Crystal record: MgGa2SnAs4 (I-42m)

The starting structure is a calculated one from the Alexandria database (agm004872576).

How was it computed?
HSE06: hybrid DFT (VASP), gave the structure
r2SCAN: meta-GGA DFT (VASP), relaxed for itself
SevenNet-l3i5+D3(BJ): machine-learned potential, relaxed for itself

Computing times, on virtual CPUs of a shared Intel Xeon server
Method | k-points | One run
HSE06 (VASP) | 2×2×2 | not given
r2SCAN (VASP) | 6×6×6 | not given
r2SCAN+D3(BJ) (GPAW) | 6×6×6 | 5.4 min on 2 CPUs
mTASK (VASP) | 6×6×6 | not given
B1WC (VASP) | 3×3×3 | not given
SevenNet-l3i5+D3(BJ) | n/a | under 1 s on 1 CPU
One run is the wall time to compute the 8-atom cell from scratch, at fixed geometry with those k-points, plus any analysis of its bands, orbitals and charges, which differs between methods. Semilocal runs correct the energies, forces and stresses of HSE06 (VASP) and B1WC (VASP) for a coarse k-mesh, and a single run's time leaves them out.

The HSE06 k-mesh is coarse, which can put its gap about 0.1 eV off.

Where are the atoms?
The crystal is tetragonal (I-42m). Its primitive cell in extended XYZ format, in Å:
8
Lattice="-2.9232 2.9232 5.8794 2.9232 -2.9232 5.8794 2.9232 2.9232 -5.8794" pbc="T T T"
Mg 0 0 0
Ga 2.923 0 2.94
Ga 0 2.923 2.94
As -1.474 1.474 7.442
As 1.474 1.474 4.317
As 1.474 -1.474 7.442
As 1.449 1.449 -1.562
Sn 0 0 5.879

What does the calculation predict?
Band gap (eV): HSE06 gives 1.17, r2SCAN gives 0.77
Formation energy (eV/atom): HSE06 gives −0.420, r2SCAN gives −0.417, SevenNet-l3i5+D3(BJ) gives −0.286
Volume per atom (Å³): HSE06 gives 25.12, r2SCAN gives 25.10, SevenNet-l3i5+D3(BJ) gives 25.26
Bulk modulus (GPa): HSE06 gives 62, r2SCAN gives 62, SevenNet-l3i5+D3(BJ) gives 56
Harmonic-mean electron mass (m_e): r2SCAN gives 0.059

In HSE06 the gap is direct; the valence edge is mainly As p; the conduction edge is mainly As s and Ga s. WC in the program ABINIT disagrees on the band gap, giving 0.24 eV. All-electron PBEsol in the program Elk disagrees on the band gap, giving 0.28 eV.

What is known of its stability?
At 0 K, PBEsol in the program GPAW finds no imaginary vibration at the zone centre.